Relaxed structures: HgZn4S3Se2

Films of HgZn4S3Se2 were cut with (010) or (100) faces. Each has the bulk's composition, and bare surfaces. Indices refer to the conventional cell of the ordered crystal (Imm2). On the tetragonal axes of the simpler crystal in which S and Se aren't told apart, (010) is of the type {100} and (100) is of the type {100}. The in-plane lattice was held at the bulk's, and all atoms relaxed.

HgZn4S3Se2 (Imm2), relaxed in vdW-DF-cx (SIESTA):
{"group": "Imm2", "cell": {"a": 3.973, "b": 3.973, "c": 28.382}, "sites": [["Hg", "2a", 0, 0, 0.4023], ["S", "2b", 0, 0.5, 0.0497], ["S", "2b", 0, 0.5, 0.4589], ["S", "2b", 0, 0.5, 0.8457], ["Se", "2b", 0, 0.5, 0.2491], ["Se", "2b", 0, 0.5, 0.6466], ["Zn", "2a", 0, 0, 0.0041], ["Zn", "2a", 0, 0, 0.1979], ["Zn", "2a", 0, 0, 0.5953], ["Zn", "2a", 0, 0, 0.8004]]}

The (010) surface of HgZn4S3Se2 (Imm2), 7.9 Å film, relaxed in HSE06 (our DFT code):
40
Lattice="28.27 0 0 0 3.9755 0 0 0 18.8918" pbc="T T F"
S 9.655 0 6.229
Se 21.19 0 6.204
Se 4.123 0 6.313
S 15.439 0 6.409
S 27.097 0 6.376
Zn 8.681 1.988 6.87
Zn 20.053 1.988 6.877
Zn 3.009 1.988 7.039
Zn 14.454 1.988 6.983
Hg 25.77 1.988 6.989
Hg 11.2 0 8.182
Zn 22.524 0 8.247
Zn 5.497 0 8.323
Zn 16.784 0 8.297
Zn 0.012 0 8.353
Se 6.951 1.988 8.538
S 12.767 1.988 8.544
Se 18.237 1.988 8.46
S 23.803 1.988 8.48
S 1.319 1.988 8.585
S 15.454 0 10.307
S 26.902 0 10.347
Se 4.102 0 10.432
S 9.668 0 10.412
Se 21.086 0 10.354
Zn 14.147 1.988 10.539
Zn 2.649 1.988 10.595
Zn 8.389 1.988 10.644
Zn 19.632 1.988 10.569
Hg 25.335 1.988 10.71
Zn 0.319 0 11.908
Hg 11.635 0 11.903
Zn 17.144 0 11.853
Zn 5.918 0 12.015
Zn 22.816 0 12.021
S 1.304 1.988 12.482
S 12.961 1.988 12.516
Se 18.258 1.988 12.579
Se 7.055 1.988 12.688
S 23.79 1.988 12.662

The (010) surface of HgZn4S3Se2 (Imm2), 7.9 Å film, relaxed in PBEsol (our DFT code):
40
Lattice="27.9794 0 0 0 3.9278 0 0 0 18.8918" pbc="T T F"
S 9.56 0 6.24
Se 20.97 0 6.22
Se 4.093 0 6.327
S 15.289 0 6.436
S 26.84 0 6.386
Zn 8.615 1.964 6.921
Zn 19.853 1.964 6.935
Hg 25.511 1.964 7.045
Zn 3 1.964 7.091
Zn 14.323 1.964 7.05
Hg 11.061 0 8.217
Zn 5.43 0 8.333
Zn 16.597 0 8.321
Zn 22.264 0 8.261
Zn 0.01 0 8.358
Se 18.041 1.964 8.483
S 23.53 1.964 8.488
S 1.301 1.964 8.59
Se 6.875 1.964 8.551
S 12.639 1.964 8.576
S 15.291 0 10.301
Se 20.864 0 10.341
S 26.629 0 10.316
Se 4.052 0 10.408
S 9.54 0 10.403
Zn 14 1.964 10.533
Zn 2.607 1.964 10.57
Zn 8.275 1.964 10.631
Zn 19.42 1.964 10.559
Hg 25.051 1.964 10.674
Zn 0.333 0 11.841
Hg 11.522 0 11.847
Zn 16.989 0 11.801
Zn 5.864 0 11.957
Zn 22.605 0 11.97
S 1.3 1.964 12.456
S 12.851 1.964 12.506
Se 18.082 1.964 12.565
Se 6.98 1.964 12.671
S 23.55 1.964 12.651

The (010) surface of HgZn4S3Se2 (Imm2), 7.9 Å film, relaxed in r2SCAN (our DFT code):
40
Lattice="28.2016 0 0 0 3.9505 0 0 0 18.8918" pbc="T T F"
S 9.605 0 6.225
Se 21.13 0 6.215
Se 4.12 0 6.327
S 15.403 0 6.432
S 27.064 0 6.374
Zn 8.656 1.975 6.899
Zn 20.008 1.975 6.906
Zn 14.434 1.975 7.029
Hg 25.713 1.975 7.028
Zn 3.018 1.975 7.064
Hg 11.163 0 8.172
Zn 0.026 0 8.345
Zn 5.475 0 8.335
Zn 16.739 0 8.309
Zn 22.452 0 8.251
Se 6.926 1.975 8.546
Se 18.19 1.975 8.462
S 23.72 1.975 8.485
S 1.325 1.975 8.585
S 12.75 1.975 8.571
S 15.426 0 10.307
Se 21.027 0 10.345
S 26.851 0 10.321
Se 4.089 0 10.429
S 9.619 0 10.407
Zn 14.127 1.975 10.547
Zn 2.639 1.975 10.582
Zn 8.351 1.975 10.64
Zn 19.575 1.975 10.557
Hg 25.263 1.975 10.72
Zn 17.119 0 11.827
Zn 0.333 0 11.863
Hg 11.612 0 11.863
Zn 5.907 0 11.986
Zn 22.757 0 11.993
S 1.302 1.975 12.46
S 12.963 1.975 12.517
Se 18.221 1.975 12.564
Se 7.029 1.975 12.676
S 23.706 1.975 12.666

The (010) surface of HgZn4S3Se2 (Imm2), 7.9 Å film, relaxed in vdW-DF-cx (SIESTA):
40
Lattice="28.384 0 0 0 3.9731 0 0 0 18.8918" pbc="T T F"
Se 21.302 0 6.148
Se 4.145 0 6.244
S 9.718 0 6.166
S 15.486 0 6.35
S 27.24 0 6.309
Zn 8.745 1.987 6.909
Zn 20.155 1.987 6.933
Zn 14.495 1.987 7.034
Zn 3.028 1.987 7.085
Hg 25.916 1.987 7.058
Hg 11.217 0 8.177
Zn 22.612 0 8.215
Zn 0.014 0 8.308
Zn 5.499 0 8.276
Zn 16.813 0 8.253
Se 18.29 1.987 8.498
S 23.891 1.987 8.509
S 1.31 1.987 8.62
Se 6.971 1.987 8.573
S 12.799 1.987 8.605
S 15.502 0 10.272
Se 21.163 0 10.318
S 26.991 0 10.287
Se 4.098 0 10.394
S 9.699 0 10.383
Zn 2.621 1.987 10.639
Zn 14.206 1.987 10.584
Zn 19.691 1.987 10.616
Zn 8.42 1.987 10.676
Hg 25.409 1.987 10.714
Hg 11.724 0 11.834
Zn 17.22 0 11.807
Zn 0.303 0 11.857
Zn 5.963 0 11.959
Zn 22.937 0 11.983
S 1.294 1.987 12.542
S 13.048 1.987 12.583
Se 18.337 1.987 12.648
Se 7.11 1.987 12.744
S 23.91 1.987 12.726

The (100) surface of HgZn4S3Se2 (Imm2), 7.9 Å film, relaxed in HSE06 (our DFT code):
40
Lattice="3.9757 0 0 0 28.27 0 0 0 18.8918" pbc="T T F"
S 0 1.465 6.301
Se 0 7.182 6.273
Se 0 18.221 6.335
S 0 23.897 6.289
S 0 13.092 6.351
Zn 1.988 2.476 6.814
Hg 1.988 25.219 6.911
Zn 1.988 8.26 7.046
Zn 1.988 14.041 7.034
Zn 1.988 19.384 6.975
Zn 0 0.172 8.228
Zn 0 5.749 8.245
Hg 0 11.476 8.24
Zn 0 22.683 8.244
Se 1.988 4.297 8.403
Zn 0 16.972 8.433
S 1.988 27.165 8.424
Se 1.988 21.236 8.51
S 1.988 9.914 8.63
S 1.988 15.664 8.647
S 0 1.529 10.244
S 0 24.049 10.261
Se 0 7.101 10.382
Zn 1.988 2.837 10.459
S 0 13.03 10.468
Se 0 18.432 10.489
Zn 1.988 8.548 10.648
Zn 1.988 19.884 10.647
Zn 1.988 14.307 10.664
Hg 1.988 25.611 10.652
Zn 0 22.395 11.846
Zn 0 5.249 11.916
Zn 0 28.176 11.858
Hg 0 11.084 11.98
Zn 0 16.611 12.078
S 1.988 27.227 12.541
Se 1.988 4.086 12.557
S 1.988 9.762 12.602
S 1.988 15.6 12.591
Se 1.988 21.317 12.618

The (100) surface of HgZn4S3Se2 (Imm2), 7.9 Å film, relaxed in PBEsol (our DFT code):
40
Lattice="3.9278 0 0 0 27.9794 0 0 0 18.8918" pbc="T T F"
S 0 1.444 6.335
Se 0 7.088 6.3
S 0 12.958 6.345
Se 0 18.027 6.339
S 0 23.642 6.307
Zn 1.964 2.436 6.888
Zn 1.964 19.169 7.022
Hg 1.964 24.962 6.981
Zn 1.964 8.147 7.106
Zn 1.964 13.878 7.068
Zn 0 0.198 8.265
Zn 0 5.7 8.275
Hg 0 11.375 8.253
Zn 0 22.463 8.255
Se 1.964 4.258 8.438
Zn 0 16.806 8.426
Se 1.964 21.025 8.516
S 1.964 26.914 8.458
S 1.964 9.804 8.65
S 1.964 15.513 8.641
S 0 23.794 10.242
S 0 1.523 10.251
Se 0 7.035 10.376
S 0 12.924 10.434
Zn 1.964 2.816 10.466
Se 0 18.248 10.453
Zn 1.964 8.473 10.636
Zn 1.964 14.187 10.627
Zn 1.964 19.689 10.617
Hg 1.964 25.364 10.639
Zn 0 22.137 11.786
Zn 0 27.867 11.824
Zn 0 5.179 11.869
Hg 0 10.972 11.911
Zn 0 16.426 12.003
S 1.964 26.948 12.547
Se 1.964 4.037 12.552
S 1.964 9.652 12.585
S 1.964 15.433 12.557
Se 1.964 21.077 12.592

The (100) surface of HgZn4S3Se2 (Imm2), 7.9 Å film, relaxed in r2SCAN (our DFT code):
40
Lattice="3.9506 0 0 0 28.2016 0 0 0 18.8918" pbc="T T F"
S 0 1.467 6.316
Se 0 7.161 6.299
S 0 13.092 6.342
Se 0 18.167 6.346
S 0 23.815 6.291
Zn 1.975 2.462 6.849
Zn 1.975 19.317 7
Hg 1.975 25.158 6.958
Zn 1.975 8.222 7.089
Zn 1.975 14.016 7.057
Zn 0 0.188 8.238
Hg 0 11.455 8.218
Zn 0 22.619 8.236
Zn 0 5.738 8.263
Se 1.975 4.289 8.41
Zn 0 16.938 8.44
S 1.975 27.126 8.441
Se 1.975 21.176 8.504
S 1.975 9.874 8.652
S 1.975 15.637 8.653
S 0 1.536 10.239
S 0 23.974 10.239
Se 0 7.076 10.388
Zn 1.975 2.837 10.452
S 0 13.025 10.451
Se 0 18.39 10.481
Zn 1.975 19.838 10.629
Zn 1.975 8.518 10.656
Zn 1.975 14.289 10.654
Hg 1.975 25.556 10.674
Zn 0 22.322 11.803
Zn 0 28.117 11.835
Zn 0 5.216 11.892
Hg 0 11.057 11.934
Zn 0 16.563 12.043
Se 1.975 4.066 12.546
S 1.975 27.193 12.55
S 1.975 9.714 12.6
S 1.975 15.567 12.575
Se 1.975 21.262 12.593

The (100) surface of HgZn4S3Se2 (Imm2), 7.9 Å film, relaxed in vdW-DF-cx (SIESTA):
40
Lattice="3.9727 0 0 0 28.384 0 0 0 18.8918" pbc="T T F"
S 0 1.438 6.234
Se 0 7.236 6.231
S 0 23.984 6.212
S 0 13.135 6.278
Se 0 18.249 6.276
Zn 1.986 2.464 6.85
Zn 1.986 19.423 7.031
Hg 1.986 25.297 6.974
Zn 1.986 8.305 7.131
Zn 1.986 14.084 7.06
Zn 0 0.193 8.194
Zn 0 5.79 8.202
Hg 0 11.57 8.237
Zn 0 22.796 8.188
Se 1.986 4.316 8.441
Zn 0 17.023 8.394
Se 1.986 21.333 8.54
S 1.986 27.295 8.454
S 1.986 9.991 8.7
S 1.986 15.725 8.68
S 0 1.533 10.212
S 0 24.183 10.192
Se 0 7.141 10.352
S 0 13.103 10.437
Zn 1.986 2.831 10.498
Se 0 18.508 10.451
Zn 1.986 8.604 10.704
Zn 1.986 14.385 10.698
Zn 1.986 19.982 10.69
Hg 1.986 25.762 10.655
Zn 0 22.496 11.761
Zn 0 28.276 11.832
Zn 0 5.231 11.861
Hg 0 11.105 11.917
Zn 0 16.656 12.042
Se 1.986 4.057 12.616
S 1.986 27.327 12.614
S 1.986 9.792 12.68
S 1.986 15.63 12.657
Se 1.986 21.428 12.661
